Relaxed structures: Na3LiAl4O8

One point defect at a time was put into Na3LiAl4O8: Na vacancy (site 2 of 2); O vacancy (site 3 of 4); Al vacancy (site 1 of 3). The perfect cell has 32 atoms. Its lattice was held, and the atoms relaxed.

Na3LiAl4O8 (C2), relaxed in r2SCAN:
{"group": "C2", "cell": {"a": 7.57, "b": 7.357, "c": 6.899, "beta": 90.03}, "sites": [["Al", "2a", 0, 0.8169, 0], ["Al", "2b", 0, 0.1877, 0.5], ["Al", "4c", 0.19, 0.5005, 0.2474], ["Li", "2a", 0, 0.1792, 0], ["Na", "2b", 0, 0.7938, 0.5], ["Na", "4c", 0.2035, 0.498, 0.7543], ["O", "4c", 0.0466, 0.6847, 0.2036], ["O", "4c", 0.0485, 0.3106, 0.2845], ["O", "4c", 0.1722, 0.9717, 0.9533], ["O", "4c", 0.1842, 0.0458, 0.5442]]}

A neutral Na vacancy (site 2 of 2) in Na3LiAl4O8 (C2), 32-atom cell, spin-polarized, relaxed in r2SCAN:
{"group": "C2", "cell": {"a": 15.736, "b": 7.357, "c": 7.57, "beta": 118.73}, "sites": [["Al", "2a", 0, 0.429, 0], ["Al", "2b", 0, 0.9441, 0.5], ["Al", "4c", 0.1262, 0.254, 0.8161], ["Al", "4c", 0.128, 0.7463, 0.3181], ["Al", "4c", 0.2484, 0.0684, 0.2456], ["Li", "4c", 0.2446, 0.9304, 0.7441], ["Na", "2a", 0, 0.0306, 0], ["Na", "4c", 0.1219, 0.7172, 0.9057], ["Na", "4c", 0.1233, 0.2808, 0.4251], ["O", "4c", 0.0236, 0.2848, 0.8449], ["O", "4c", 0.0246, 0.8156, 0.3325], ["O", "4c", 0.106, 0.5532, 0.1618], ["O", "4c", 0.1089, 0.0661, 0.6541], ["O", "4c", 0.1489, 0.4431, 0.705], ["O", "4c", 0.1511, 0.9215, 0.1879], ["O", "4c", 0.2265, 0.2266, 0.0553], ["O", "4c", 0.2295, 0.7178, 0.5546]]}

A neutral Na vacancy (site 2 of 2) in Na3LiAl4O8 (C2), 32-atom cell, spin-polarized, relaxed in PBEsol:
{"group": "C2", "cell": {"a": 15.755, "b": 7.389, "c": 7.607, "beta": 118.85}, "sites": [["Al", "2a", 0, 0.4299, 0], ["Al", "2b", 0, 0.9438, 0.5], ["Al", "4c", 0.1264, 0.2537, 0.8168], ["Al", "4c", 0.1278, 0.7467, 0.3186], ["Al", "4c", 0.2483, 0.0677, 0.2459], ["Li", "4c", 0.2448, 0.9298, 0.7438], ["Na", "2a", 0, 0.0312, 0], ["Na", "4c", 0.1219, 0.7182, 0.9066], ["Na", "4c", 0.1231, 0.2801, 0.426], ["O", "4c", 0.0235, 0.2851, 0.8454], ["O", "4c", 0.0241, 0.8158, 0.3323], ["O", "4c", 0.1065, 0.5535, 0.1625], ["O", "4c", 0.1094, 0.0661, 0.6549], ["O", "4c", 0.1488, 0.4424, 0.7052], ["O", "4c", 0.1508, 0.9211, 0.1878], ["O", "4c", 0.2269, 0.2269, 0.0567], ["O", "4c", 0.2299, 0.7181, 0.5554]]}

A neutral O vacancy (site 3 of 4) in Na3LiAl4O8 (C2), 32-atom cell, relaxed in r2SCAN:
31
Lattice="-5.2025 -5.2025 0 5.3531 -5.3531 0.002 -5.2764 0.074 6.8984" pbc="T T T"
Al 1.103 -4.275 0.02
Li -0.942 -1.33 0.049
O -4.304 -5.961 0.311
O 1.16 -6.006 0.354
O -3.987 -3.328 1.365
O 1.555 -3.328 1.413
Na -1.328 -8.816 1.698
Al 1.691 -6.976 1.711
Al -3.564 -6.793 1.687
Na -1.656 -3.866 1.669
O -1.821 -6.468 1.926
O -1.903 -1.498 1.982
O -4.446 -6.384 3.141
O 0.8 -6.541 3.162
Al -6.177 -6.203 3.426
Na 1.199 -4.222 3.416
Al -0.916 -6.213 3.461
Na -4.117 -4.093 3.516
O -6.458 -4.472 3.711
O -1.085 -4.491 3.792
O -1.361 -7.172 4.889
O -6.489 -7.032 4.974
Na -3.663 -6.819 5.219
Al -6.87 -3.568 5.159
Na -3.591 -1.448 5.217
Al -1.421 -3.603 5.291
O -3.216 -9.182 5.515
O -3.173 -3.789 5.553
O -5.897 -4.023 6.547
Al -4.369 -9.505 6.806
Li -6.071 -6.084 6.845

A neutral O vacancy (site 3 of 4) in Na3LiAl4O8 (C2), 32-atom cell, relaxed in PBEsol:
31
Lattice="-5.2249 -5.2249 0 5.3788 -5.3788 0.0015 -5.3008 0.0759 6.8994" pbc="T T T"
Al 1.109 -4.293 0.019
Li -0.947 -1.33 0.049
O -4.329 -5.982 0.308
O 1.163 -6.033 0.349
O -4 -3.34 1.369
O 1.56 -3.338 1.415
Na -1.342 -8.858 1.69
Al 1.7 -7.005 1.71
Al -3.581 -6.818 1.687
Na -1.662 -3.877 1.671
O -1.829 -6.5 1.925
O -1.91 -1.501 1.972
O -4.467 -6.409 3.146
O 0.806 -6.57 3.167
Al -6.207 -6.23 3.426
Na 1.2 -4.246 3.415
Al -0.918 -6.246 3.464
Na -4.143 -4.116 3.517
O -6.487 -4.492 3.706
O -1.085 -4.516 3.793
O -1.359 -7.205 4.902
O -6.518 -7.064 4.98
Na -3.667 -6.849 5.219
Al -6.898 -3.585 5.161
Na -3.605 -1.461 5.221
Al -1.423 -3.62 5.293
O -3.229 -9.216 5.51
O -3.184 -3.806 5.549
O -5.923 -4.051 6.552
Al -4.384 -9.542 6.806
Li -6.093 -6.11 6.846

A neutral Al vacancy (site 1 of 3) in Na3LiAl4O8 (C2), 32-atom cell, spin-polarized, relaxed in r2SCAN:
{"group": "C2", "cell": {"a": 15.736, "b": 7.357, "c": 7.57, "beta": 118.73}, "sites": [["Al", "2a", 0, 0.4348, 0], ["Al", "4c", 0.1282, 0.2599, 0.8273], ["Al", "4c", 0.1348, 0.7449, 0.3044], ["Al", "4c", 0.2467, 0.5704, 0.7421], ["Li", "4c", 0.2421, 0.4308, 0.2534], ["Na", "2a", 0, 0.0364, 0], ["Na", "2b", 0, 0.5661, 0.5], ["Na", "4c", 0.1206, 0.2137, 0.4329], ["Na", "4c", 0.132, 0.7981, 0.9015], ["O", "4c", 0.0199, 0.2911, 0.8355], ["O", "4c", 0.0215, 0.7655, 0.2979], ["O", "4c", 0.1096, 0.5574, 0.1434], ["O", "4c", 0.1381, 0.0537, 0.714], ["O", "4c", 0.1457, 0.4385, 0.6932], ["O", "4c", 0.151, 0.938, 0.1924], ["O", "4c", 0.226, 0.2331, 0.0681], ["O", "4c", 0.2304, 0.7172, 0.545]]}

A neutral Al vacancy (site 1 of 3) in Na3LiAl4O8 (C2), 32-atom cell, spin-polarized, relaxed in PBEsol:
{"group": "C2", "cell": {"a": 15.755, "b": 7.389, "c": 7.607, "beta": 118.85}, "sites": [["Al", "2a", 0, 0.4336, 0], ["Al", "4c", 0.1284, 0.2612, 0.8285], ["Al", "4c", 0.1341, 0.7439, 0.304], ["Al", "4c", 0.2461, 0.5693, 0.7407], ["Li", "4c", 0.2426, 0.4319, 0.2563], ["Na", "2a", 0, 0.0329, 0], ["Na", "2b", 0, 0.5753, 0.5], ["Na", "4c", 0.1203, 0.215, 0.4347], ["Na", "4c", 0.1315, 0.8004, 0.9003], ["O", "4c", 0.0198, 0.2886, 0.8367], ["O", "4c", 0.0209, 0.7641, 0.293], ["O", "4c", 0.1107, 0.5537, 0.1457], ["O", "4c", 0.1425, 0.0565, 0.721], ["O", "4c", 0.1442, 0.44, 0.693], ["O", "4c", 0.1519, 0.9355, 0.1918], ["O", "4c", 0.2268, 0.2331, 0.0699], ["O", "4c", 0.2309, 0.717, 0.5456]]}
